HfHgO3 (R32)

HfHgO3 was modelled from CeZnO3 (R32; itself made from Al2O3 by substitution) by replacing Ce by Hf, then replacing Zn by Hg.

VASP relaxed the cell in PBEsol, with PBE PAW potentials (O, Hf_pv, Hg), a 520 eV cutoff, Gaussian smearing of 0.02 eV. That geometry also served for the hybrid HSE06@PBE (GPAW) and mBJ (VASP). A copy was also relaxed with the machine-learned potential MACE-MPA-0.

Computing times, on virtual CPUs of a shared server
Method | k-points | One run
PBEsol (VASP) | 6×6×6 | not given
mBJ (VASP) | 6×6×6 | not given
HSE06@PBE (GPAW) | 3×3×3 | 2.6 min on 4 CPUs
MACE-MPA-0 | n/a | under 1 s on 1 CPU
One run is the wall time to compute the 10-atom cell from scratch, at fixed geometry with those k-points, plus any analysis of its bands, orbitals and charges, which differs between methods.

An atom moved by 0.9 Å as the cell relaxed, so its bonds may not be those that it was built with. Spin-orbit coupling is left out of the properties listed below, though the crystal holds Hg.

Trigonal, R32 (No. 155, hexagonal axes), with a = 5.794 Å, c = 15.284 Å
O 9d (0, 0.5941, 0), 9e (0, 0.2560, 1/2)
Hg 6c (0, 0, 0.1701)
Hf 6c (0, 0, 0.3928)

Hf has 6 O at 1.98 to 2.21 Å; Hg has 3 O at 2.19 Å.

At 0 K, MACE-MPA-0 finds no imaginary vibration in a supercell of 80 atoms.

Band gap (eV): PBEsol gives 0.21, HSE06@PBE gives 1.60, mBJ gives 1.53
Formation energy (eV/atom): PBEsol gives −2.207, MACE-MPA-0 gives −2.305
Volume per atom (Å³): PBEsol gives 14.81, MACE-MPA-0 gives 15.47
Bulk modulus (GPa): MACE-MPA-0 gives 46